Relaxed structures: Ta2CS

Biaxial strain was applied to Ta2CS in the (001) plane. Positive strain is tensile. Indices refer to the conventional cell of the ordered crystal (Amm2). The atoms and the rest of the lattice relaxed, so that the only stress is the imposed one.

Ta2CS (Amm2), +0.8% biaxial strain in the (001) plane, relaxed in PBEsol (VASP):
{"group": "Amm2", "cell": {"a": 6.178, "b": 9.519, "c": 5.84}, "sites": [["C", "2a", 0, 0, 0.4276], ["C", "4e", 0.5, 0.1967, 0.7837], ["S", "2b", 0.5, 0, 0.3405], ["S", "4d", 0, 0.18, 0.8169], ["Ta", "2a", 0, 0, 0.0836], ["Ta", "2b", 0.5, 0, 0.9425], ["Ta", "8f", 0.2635, 0.1731, 0.5012]]}

Ta2CS (Amm2), +1.6% biaxial strain in the (001) plane, relaxed in PBEsol (VASP):
{"group": "Amm2", "cell": {"a": 6.227, "b": 9.594, "c": 5.788}, "sites": [["C", "2a", 0, 0, 0.4247], ["C", "4e", 0.5, 0.1971, 0.7854], ["S", "2b", 0.5, 0, 0.3425], ["S", "4d", 0, 0.1826, 0.8175], ["Ta", "2a", 0, 0, 0.079], ["Ta", "2b", 0.5, 0, 0.9416], ["Ta", "8f", 0.2647, 0.1725, 0.5016]]}

Ta2CS (Amm2), +2.4% biaxial strain in the (001) plane, relaxed in PBEsol (VASP):
{"group": "Amm2", "cell": {"a": 6.276, "b": 9.67, "c": 5.738}, "sites": [["C", "2a", 0, 0, 0.4223], ["C", "4e", 0.5, 0.1975, 0.787], ["S", "2b", 0.5, 0, 0.3443], ["S", "4d", 0, 0.1848, 0.8182], ["Ta", "2a", 0, 0, 0.0748], ["Ta", "2b", 0.5, 0, 0.9405], ["Ta", "8f", 0.266, 0.1721, 0.5019]]}

Ta2CS (Amm2), +2.4% biaxial strain in the (001) plane, other dimensions held, relaxed in PBEsol (VASP):
{"group": "Amm2", "cell": {"a": 6.276, "b": 9.67, "c": 5.892}, "sites": [["C", "2a", 0, 0, 0.4216], ["C", "4e", 0.5, 0.1958, 0.7852], ["S", "2b", 0.5, 0, 0.3424], ["S", "4d", 0, 0.1821, 0.8182], ["Ta", "2a", 0, 0, 0.0795], ["Ta", "2b", 0.5, 0, 0.9433], ["Ta", "8f", 0.2651, 0.173, 0.5016]]}
